Relaxed structures: Ti3Rh2In3

In Ti3Rh2In3, every Rh atom was replaced by Ni, Cu or Ru. Each began in the structure of Ti3Rh2In3, and the atoms and the lattice relaxed within its symmetry.

Ti3Rh2In3 (P-62m), relaxed in r2SCAN (VASP):
{"group": "P-62m", "cell": {"a": 7.293, "c": 3.064}, "sites": [["In", "3g", 0, 0.2365, 0.5], ["Rh", "2d", "1/3", "2/3", 0.5], ["Ti", "3f", 0, 0.5814, 0]]}

Ti3Rh2In3 (P-62m), relaxed in PBEsol (VASP):
{"group": "P-62m", "cell": {"a": 7.248, "c": 3.026}, "sites": [["In", "3g", 0, 0.2372, 0.5], ["Rh", "2d", "1/3", "2/3", 0.5], ["Ti", "3f", 0, 0.5834, 0]]}

Ti3Rh2In3 (P-62m), relaxed in TM (VASP):
{"group": "P-62m", "cell": {"a": 7.274, "c": 3.037}, "sites": [["In", "3g", 0, 0.2373, 0.5], ["Rh", "2d", "1/3", "2/3", 0.5], ["Ti", "3f", 0, 0.5845, 0]]}

Ti3Rh2In3 (P-62m), relaxed in r2SCAN-L (VASP):
{"group": "P-62m", "cell": {"a": 7.322, "c": 3.063}, "sites": [["In", "3g", 0, 0.2372, 0.5], ["Rh", "2d", "1/3", "2/3", 0.5], ["Ti", "3f", 0, 0.5836, 0]]}

Ti3Ni2In3 (P-62m), spin-polarized, unstable to distortion according to a learned potential, relaxed in PBEsol (VASP):
{"group": "P-62m", "cell": {"a": 7.012, "c": 3.072}, "sites": [["In", "3g", 0, 0.2416, 0.5], ["Ni", "2d", "1/3", "2/3", 0.5], ["Ti", "3f", 0, 0.583, 0]]}

Ti3Ru2In3 (P-62m), relaxed in r2SCAN (VASP):
{"group": "P-62m", "cell": {"a": 7.276, "c": 3.079}, "sites": [["In", "3g", 0, 0.2355, 0.5], ["Ru", "2d", "1/3", "2/3", 0.5], ["Ti", "3f", 0, 0.5774, 0]]}

Ti3Ru2In3 (P-62m), relaxed in PBEsol (VASP):
{"group": "P-62m", "cell": {"a": 7.219, "c": 3.05}, "sites": [["In", "3g", 0, 0.2363, 0.5], ["Ru", "2d", "1/3", "2/3", 0.5], ["Ti", "3f", 0, 0.5792, 0]]}

Ti3Ru2In3 (P-62m), relaxed in r2SCAN-L (VASP):
{"group": "P-62m", "cell": {"a": 7.302, "c": 3.08}, "sites": [["In", "3g", 0, 0.2358, 0.5], ["Ru", "2d", "1/3", "2/3", 0.5], ["Ti", "3f", 0, 0.5779, 0]]}

Ti3Ni2In3 (P-62m), held on the lattice of Ti3Rh2In3, spin-polarized, relaxed in r2SCAN (VASP):
{"group": "P-62m", "cell": {"a": 7.293, "c": 3.064}, "sites": [["In", "3g", 0, 0.2427, 0.5], ["Ni", "2d", "1/3", "2/3", 0.5], ["Ti", "3f", 0, 0.5837, 0]]}

Ti3Ni2In3 (P-62m), held on the lattice of Ti3Rh2In3, spin-polarized, relaxed in PBEsol (VASP):
{"group": "P-62m", "cell": {"a": 7.248, "c": 3.026}, "sites": [["In", "3g", 0, 0.2427, 0.5], ["Ni", "2d", "1/3", "2/3", 0.5], ["Ti", "3f", 0, 0.5845, 0]]}
